Relaxed structures: CdSiAs2

In CdSiAs2, one Cd atom in 8 was replaced by Zn, Ag or In. All runs used one cell of 32 atoms, in which the atoms and the lattice relaxed.

Zn substituting for Cd in CdSiAs2 (I-42d), 1 in 8, relaxed in r2SCAN (VASP):
{"group": "I-4", "cell": {"a": 8.318, "c": 21.885}, "sites": [["As", "8g", 0.0194, 0.7703, 0.3132], ["As", "8g", 0.0197, 0.2712, 0.5618], ["As", "8g", 0.0205, 0.7602, 0.8086], ["As", "8g", 0.0205, 0.2681, 0.064], ["Cd", "2a", 0, 0, 0], ["Cd", "2b", 0, 0, 0.5], ["Cd", "2c", 0, 0.5, 0.25], ["Cd", "8g", 0.2458, 0.2511, 0.8741], ["Si", "4e", 0, 0, 0.2508], ["Si", "4f", 0, 0.5, 0.0016], ["Si", "8g", 0.2474, 0.2524, 0.6258], ["Zn", "2d", 0, 0.5, 0.75]]}

Zn substituting for Cd in CdSiAs2 (I-42d), 1 in 8, relaxed in PBEsol (VASP):
{"group": "I-4", "cell": {"a": 8.275, "c": 21.928}, "sites": [["As", "8g", 0.0176, 0.7685, 0.3132], ["As", "8g", 0.018, 0.2695, 0.5618], ["As", "8g", 0.0188, 0.2663, 0.064], ["As", "8g", 0.0191, 0.7586, 0.8086], ["Cd", "2a", 0, 0, 0], ["Cd", "2b", 0, 0, 0.5], ["Cd", "2c", 0, 0.5, 0.25], ["Cd", "8g", 0.2454, 0.2512, 0.874], ["Si", "4e", 0, 0, 0.2508], ["Si", "4f", 0, 0.5, 0.0017], ["Si", "8g", 0.2475, 0.2524, 0.6258], ["Zn", "2d", 0, 0.5, 0.75]]}

Ag substituting for Cd in CdSiAs2 (I-42d), 1 in 8, relaxed in r2SCAN (VASP):
{"group": "I-4", "cell": {"a": 8.397, "c": 21.631}, "sites": [["Ag", "2d", 0, 0.5, 0.75], ["As", "8g", 0.0192, 0.2691, 0.0637], ["As", "8g", 0.0194, 0.7701, 0.3132], ["As", "8g", 0.0207, 0.7672, 0.8087], ["As", "8g", 0.0221, 0.271, 0.5623], ["Cd", "2a", 0, 0, 0], ["Cd", "2b", 0, 0, 0.5], ["Cd", "2c", 0, 0.5, 0.25], ["Cd", "8g", 0.2455, 0.2531, 0.874], ["Si", "4e", 0, 0, 0.2509], ["Si", "4f", 0, 0.5, 0.0008], ["Si", "8g", 0.2479, 0.7503, 0.8737]]}

Ag substituting for Cd in CdSiAs2 (I-42d), 1 in 8, relaxed in PBEsol (VASP):
{"group": "I-4", "cell": {"a": 8.344, "c": 21.702}, "sites": [["Ag", "2d", 0, 0.5, 0.75], ["As", "8g", 0.0173, 0.7687, 0.3131], ["As", "8g", 0.0178, 0.2672, 0.0637], ["As", "8g", 0.0186, 0.764, 0.8086], ["As", "8g", 0.0205, 0.2692, 0.5623], ["Cd", "2a", 0, 0, 0], ["Cd", "2b", 0, 0, 0.5], ["Cd", "2c", 0, 0.5, 0.25], ["Cd", "8g", 0.2453, 0.2529, 0.8742], ["Si", "4e", 0, 0, 0.2505], ["Si", "4f", 0, 0.5, 0.0009], ["Si", "8g", 0.2476, 0.7502, 0.8734]]}

In substituting for Cd in CdSiAs2 (I-42d), 1 in 8, relaxed in r2SCAN (VASP):
{"group": "I-4", "cell": {"a": 8.421, "c": 21.799}, "sites": [["As", "8g", 0.0196, 0.7713, 0.8131], ["As", "8g", 0.02, 0.2708, 0.5616], ["As", "8g", 0.0209, 0.7704, 0.3126], ["As", "8g", 0.0209, 0.2691, 0.0632], ["Cd", "2a", 0, 0, 0], ["Cd", "2b", 0, 0, 0.5], ["Cd", "2c", 0, 0.5, 0.25], ["Cd", "8g", 0.2481, 0.2486, 0.3757], ["In", "2d", 0, 0.5, 0.75], ["Si", "4e", 0, 0, 0.2506], ["Si", "4f", 0, 0.5, 0.0011], ["Si", "8g", 0.2476, 0.2492, 0.6246]]}

In substituting for Cd in CdSiAs2 (I-42d), 1 in 8, relaxed in PBEsol (VASP):
{"group": "I-4", "cell": {"a": 8.371, "c": 21.888}, "sites": [["As", "8g", 0.0175, 0.7705, 0.8134], ["As", "8g", 0.0183, 0.2691, 0.5615], ["As", "8g", 0.019, 0.2671, 0.0631], ["As", "8g", 0.0191, 0.7683, 0.3126], ["Cd", "2a", 0, 0, 0], ["Cd", "2b", 0, 0, 0.5], ["Cd", "2c", 0, 0.5, 0.25], ["Cd", "8g", 0.2477, 0.2483, 0.3758], ["In", "2d", 0, 0.5, 0.75], ["Si", "4e", 0, 0, 0.2508], ["Si", "4f", 0, 0.5, 0.0012], ["Si", "8g", 0.2477, 0.2491, 0.6246]]}
